Relaxed structures from a DFT study of Au on Sn's site in SnO (P4/nmm)

They can include metastable forms and reference structures, such as a clean host or a free molecule. Learned potentials proposed many of the starting structures, and made any amorphous part.

A periodic cell (AuO24Sn23, atomic moments summing to 0.8 μB), relaxed in HSE06:
48
Lattice="7.5891 -3.7946 4.7668 3.7946 7.5891 -4.7668 -3.7946 7.5891 4.7668" pbc="T T T"
Sn 2.925 10.37 -1.151
Sn 2.82 2.793 -1.132
Sn 2.954 6.727 -1.15
Sn 6.619 6.753 -1.139
O 0.989 3.005 -0.101
O 10.304 4.747 -0.068
O 2.947 4.814 -0.061
O 6.665 4.803 -0.079
O 0.989 6.665 -0.078
O 0.96 10.42 -0.052
O 0.963 14.079 -0.087
O 8.483 2.822 0.026
O 4.792 2.884 0.001
O 4.78 6.684 0.066
O 2.857 8.541 0.066
O 6.656 8.565 0.104
O 4.751 10.405 0.071
Sn 4.737 0.95 1.095
Sn 4.782 4.746 1.112
Sn 1.004 4.753 1.059
Sn 8.555 4.775 1.084
Sn 0.93 8.533 1.11
Sn 0.98 12.337 1.091
Sn 4.759 8.552 1.249
Au 0.996 0.959 1.92
Sn 6.717 -1 3.647
Sn 2.774 2.746 3.622
Sn 6.646 2.821 3.585
Sn 2.809 6.614 3.611
Sn -0.994 6.691 3.646
Sn 6.631 6.655 3.615
Sn 2.855 10.439 3.62
Sn 6.694 10.487 3.67
O 4.72 -0.865 4.748
O 4.716 2.831 4.698
O -0.876 4.679 4.717
O 2.829 4.674 4.697
O 6.639 4.723 4.728
O 4.699 6.61 4.748
O -0.777 8.539 4.672
O 2.83 8.512 4.737
O 6.659 0.996 4.759
O 0.973 6.604 4.78
O 6.602 8.503 4.793
Sn 4.725 4.71 5.849
Sn 4.804 0.968 5.914
Sn 0.95 4.745 5.909
Sn 4.723 8.529 5.894

A periodic cell (AuO24Sn23, charge -1), relaxed in DD-RSH-CAM:
48
Lattice="7.5891 -3.7946 4.7668 3.7946 7.5891 -4.7668 -3.7946 7.5891 4.7668" pbc="T T T"
Sn 2.823 2.783 -1.151
Sn 2.953 6.72 -1.136
Sn 6.609 6.751 -1.142
Sn 2.929 10.386 -1.139
O 1.001 3.002 -0.124
O 2.96 4.818 -0.068
O 6.654 4.807 -0.095
O 10.298 4.753 -0.072
O 0.993 6.646 -0.056
O 0.964 10.45 -0.066
O 0.97 14.073 -0.102
O 8.468 2.82 0.029
O 4.789 2.87 -0.007
O 4.772 10.42 0.042
O 4.786 6.689 0.063
O 2.866 8.556 0.057
O 6.651 8.571 0.073
Sn 4.718 0.93 1.075
Sn 1.008 4.731 1.054
Sn 4.776 4.736 1.09
Sn 8.539 4.78 1.062
Sn 0.935 8.537 1.113
Sn 0.981 12.345 1.077
Sn 4.771 8.563 1.207
Au 0.999 0.966 1.968
Sn 6.723 -1.006 3.644
Sn 2.789 2.761 3.606
Sn 6.662 2.823 3.59
Sn 2.819 6.617 3.593
Sn -0.996 6.678 3.625
Sn 6.625 6.663 3.637
Sn 2.849 10.43 3.611
Sn 6.691 10.486 3.695
O -0.77 8.522 4.623
O 4.693 -0.861 4.734
O 4.711 2.826 4.688
O -0.869 4.67 4.74
O 2.84 4.671 4.689
O 6.629 4.733 4.736
O 4.696 6.606 4.741
O 2.82 8.51 4.723
O 6.658 0.991 4.768
O 0.987 6.577 4.75
O 6.587 8.51 4.821
Sn 4.714 4.711 5.834
Sn 4.792 0.965 5.886
Sn 0.962 4.744 5.88
Sn 4.7 8.528 5.892

A periodic cell (AuO24Sn23, charge -2, atomic moments summing to 0.8 μB), relaxed in DD-RSH-CAM:
48
Lattice="7.5891 -3.7946 4.7668 3.7946 7.5891 -4.7668 -3.7946 7.5891 4.7668" pbc="T T T"
Sn 2.839 2.839 -1.156
Sn 6.635 6.734 -1.163
Sn 2.934 10.38 -1.173
Sn 2.943 6.695 -1.147
O 0.993 3.049 -0.181
O 10.289 4.742 -0.107
O 6.683 4.783 -0.066
O 0.98 14.057 -0.122
O 8.482 2.797 0.032
O 4.805 2.905 0.009
O 2.942 4.806 0.028
O 0.956 6.643 -0.014
O 4.8 6.673 0.036
O 2.849 8.536 0.039
O 0.959 10.447 -0.049
O 4.771 10.409 0.026
Sn 4.7 0.961 1.083
Sn 0.989 4.722 1.077
Sn 4.793 4.752 1.121
Sn 8.561 4.77 1.074
Sn 0.938 8.542 1.115
Sn 0.995 12.341 1.082
Sn 4.773 8.549 1.168
Au 0.977 0.948 2.022
Sn 6.699 -0.997 3.644
Sn 2.794 2.771 3.582
Sn 6.654 2.821 3.622
Sn 2.787 6.607 3.629
Sn -0.978 6.678 3.632
Sn 6.637 6.668 3.64
Sn 2.855 10.439 3.629
Sn 6.698 10.472 3.682
O -0.732 8.563 4.566
O 4.738 2.853 4.731
O 2.83 4.699 4.732
O 6.633 4.748 4.741
O 4.695 6.61 4.723
O 2.802 8.51 4.734
O 4.729 -0.875 4.79
O 2.871 0.979 4.818
O 6.628 0.986 4.787
O -0.869 4.675 4.756
O 0.957 6.58 4.815
O 6.592 8.503 4.832
Sn 4.714 4.721 5.842
Sn 4.782 0.962 5.914
Sn 0.944 4.725 5.911
Sn 4.702 8.521 5.899

A periodic cell (AuO24Sn23, charge -3), relaxed in DD-RSH-CAM:
48
Lattice="7.5891 -3.7946 4.7668 3.7946 7.5891 -4.7668 -3.7946 7.5891 4.7668" pbc="T T T"
Sn 2.935 6.68 -1.174
Sn 6.636 6.727 -1.18
Sn 2.922 10.384 -1.187
Sn 2.831 2.86 -1.14
O 0.96 3.062 -0.212
O 10.254 4.726 -0.16
O 0.961 14.046 -0.149
O 6.697 4.751 -0.02
O 0.913 6.636 0.015
O 4.797 6.647 0.015
O 2.818 8.516 0.023
O 0.932 10.441 0.011
O 4.756 10.415 0.024
O 4.791 2.92 0.053
O 2.917 4.779 0.083
Sn 4.666 0.971 1.105
Sn 0.971 4.708 1.091
Sn 8.576 4.758 1.086
Sn 0.93 8.534 1.128
Sn 4.763 8.539 1.138
Sn 0.988 12.357 1.099
Sn 4.783 4.759 1.153
Au 0.955 0.943 2.067
Sn 6.658 -0.988 3.646
Sn 2.779 2.772 3.572
Sn 6.629 2.814 3.662
Sn 2.769 6.602 3.672
Sn -0.979 6.67 3.651
Sn 6.644 6.668 3.665
Sn 2.84 10.443 3.67
Sn 6.681 10.45 3.663
O -0.738 8.574 4.555
O 4.697 6.621 4.728
O 2.876 0.975 4.807
O 6.595 0.972 4.813
O 4.771 2.868 4.8
O -0.886 4.712 4.806
O 2.819 4.742 4.807
O 6.628 4.758 4.756
O 2.774 8.515 4.765
O 4.696 10.36 4.806
O 4.76 -0.889 4.851
O 0.939 6.591 4.856
O 6.588 8.499 4.851
Sn 4.712 4.731 5.874
Sn 4.7 8.517 5.921
Sn 4.768 0.955 5.957
Sn 0.927 4.728 5.954

A periodic cell (AuO24Sn23, atomic moments summing to 0.9 μB), relaxed in DD-RSH-CAM:
48
Lattice="7.5891 -3.7946 4.7668 3.7946 7.5891 -4.7668 -3.7946 7.5891 4.7668" pbc="T T T"
Sn 2.818 2.78 -1.123
Sn 2.961 6.73 -1.139
Sn 6.637 6.75 -1.127
Sn 2.929 10.377 -1.139
O 0.987 3.014 -0.101
O 10.294 4.744 -0.074
O 2.962 4.827 -0.078
O 6.665 4.787 -0.105
O 0.99 6.672 -0.077
O 0.971 10.423 -0.073
O 0.972 14.074 -0.078
O 8.461 2.798 0.019
O 4.785 2.872 0.004
O 4.764 10.401 0.045
O 4.8 6.697 0.05
O 2.86 8.539 0.065
Sn 1.006 4.764 1.049
Sn 4.732 0.954 1.108
Sn 4.787 4.749 1.085
Sn 8.541 4.759 1.064
Sn 0.94 8.541 1.098
Sn 0.98 12.326 1.081
Sn 4.775 8.556 1.207
Au 0.988 0.963 1.924
Sn 2.794 2.762 3.624
Sn 6.656 2.834 3.588
Sn 2.783 6.612 3.627
Sn 6.629 6.655 3.624
Sn 2.84 10.417 3.619
Sn 6.71 -0.996 3.663
Sn -0.987 6.688 3.674
Sn 6.698 10.476 3.694
O 4.724 2.863 4.687
O -0.868 4.666 4.729
O 2.823 4.673 4.707
O 6.646 4.728 4.741
O 4.687 6.606 4.727
O -0.787 8.534 4.695
O 2.811 8.505 4.743
O 4.713 -0.865 4.768
O 6.659 1.021 4.767
O 0.959 6.596 4.822
O 6.595 8.487 4.821
O 2.88 0.987 4.851
Sn 4.723 4.722 5.838
Sn 4.802 0.983 5.897
Sn 0.95 4.723 5.903
Sn 4.706 8.522 5.889
